Tetragonal TaNbSi2As2 from first principles

TaNbSi2As2 was derived from TiNbSi2As2 (P4mm) by replacing Ti by Ta.

Method
The geometry is from r2SCAN (our DFT code, 500 eV cutoff) under symmetry constraints. Values from the hybrid HSE06 (our DFT code) follow a separate relaxation.

Computing times, on virtual CPUs of a shared AMD EPYC server
Method | k-points | One run
r2SCAN (our DFT code) | 12×12×5 | 71 s on 1 CPU
r2SCAN+SOC (our DFT code) | 12×12×5 | 2.1 min on 1 CPU
MS1 (VASP) | 12×12×5 | not given
HSE06 (our DFT code) | 10×10×4 | 71 s on 4 CPUs
One run is the wall time to compute the 6-atom cell from scratch, at fixed geometry with those k-points, plus any analysis of its bands, orbitals and charges, which differs between methods.

The plasma energy is the unscreened one, from the bands' slopes on the Fermi surface, which was sampled on a fine grid of its own, and not on the k-mesh. It is not the plasmon's energy, which is shifted by transitions between bands. Among metals that have been measured, Drude fits to optical data mostly come within 10% of such values for simple and noble metals. They are up to about 40% lower for transition metals and their compounds, and lower still for strongly correlated ones. The mean over directions is a root mean square. Spin-orbit coupling can matter with Ta: in tests on metals with 5d elements, it lowered the plasma energy by 5% typically and 17% at most. The resistivity is only the part that phonons cause in a perfect, ordered crystal, by the Boltzmann equation with harmonic phonons and no thermal expansion. In tests, half of 74 compounds measured 1.1 to 2 times r2SCAN's value, or 1.2 to 2.1 times PBEsol's, in part from their defects. A quarter measured more, carbides often several times as much, and a few about a third less than was computed. Spin-orbit coupling is left out, and can matter with Ta: in tests with Ta, W, Re, Ir and Pt, leaving it out put the resistivity 4 to 36% low. The mean over directions is the inverse of the mean conductivity, and is near a polycrystal's value. HSE06 tends to make a metal's bands too wide and its moments too large, so a GGA is often nearer to measurement.

Structure
data_TaNbSi2As2
_symmetry_space_group_name_H-M 'P4mm'
_symmetry_Int_Tables_number 99
_cell_length_a 3.501
_cell_length_b 3.501
_cell_length_c 7.9
_cell_angle_alpha 90
_cell_angle_beta 90
_cell_angle_gamma 90
loop_
_atom_site_label
_atom_site_fract_x
_atom_site_fract_y
_atom_site_fract_z
Si1 0 0.5 0.742
Ta1 0 0 0.9957
As1 0 0 0.3545
As2 0.5 0.5 0.1277
Nb1 0.5 0.5 0.4872

Properties
Formation energy (eV/atom): r2SCAN gives −0.600, HSE06 gives −0.668
Volume per atom (Å³): r2SCAN gives 16.14, HSE06 gives 15.94
Resistivity from phonons at 300 K (mean over directions), in μΩ cm: r2SCAN gives 48.3
Drude plasma energy (mean over directions), in eV: r2SCAN gives 2.28

It has no band gap in r2SCAN, and the states at the Fermi level are mainly Nb d and Ta d. It has none in HSE06 either.

Stability
At 0 K, r2SCAN finds no imaginary vibration in a supercell of 192 atoms.